Relaxed structures: WRuCoSi3

In WRuCoSi3, a fraction x of the Co atoms was replaced by Pd. Every composition used one cell of 12 atoms with 2 of these sites, and the atoms and the lattice relaxed.

W2Ru2CoPdSi6 (Fmm2), relaxed in PBEsol (GPAW):
{"group": "Fmm2", "cell": {"a": 7.992, "b": 8.08, "c": 11.271}, "sites": [["Co", "4a", 0, 0, 0.494], ["Pd", "4a", 0, 0, 0.0069], ["Ru", "8b", 0.25, 0.25, 0.2514], ["Si", "8c", 0, 0.2341, 0.622], ["Si", "8c", 0, 0.2449, 0.38], ["Si", "8d", 0.2353, 0, 0.622], ["W", "8d", 0.2429, 0, 0.374]]}

WRuPdSi3 (Pmm2), relaxed in r2SCAN (VASP):
{"group": "Pmm2", "cell": {"a": 4.097, "b": 4.106, "c": 5.71}, "sites": [["Pd", "1a", 0, 0, 0.9987], ["Ru", "1d", 0.5, 0.5, 0.4964], ["Si", "1b", 0, 0.5, 0.2507], ["Si", "1b", 0, 0.5, 0.7437], ["Si", "1c", 0.5, 0, 0.7487], ["W", "1c", 0.5, 0, 0.2618]]}

WRuPdSi3 (Pmm2), relaxed in PBEsol (GPAW):
{"group": "Pmm2", "cell": {"a": 4.085, "b": 4.091, "c": 5.697}, "sites": [["Pd", "1c", 0.5, 0, 0.9989], ["Ru", "1b", 0, 0.5, 0.4961], ["Si", "1a", 0, 0, 0.7492], ["Si", "1d", 0.5, 0.5, 0.2501], ["Si", "1d", 0.5, 0.5, 0.7437], ["W", "1a", 0, 0, 0.2619]]}
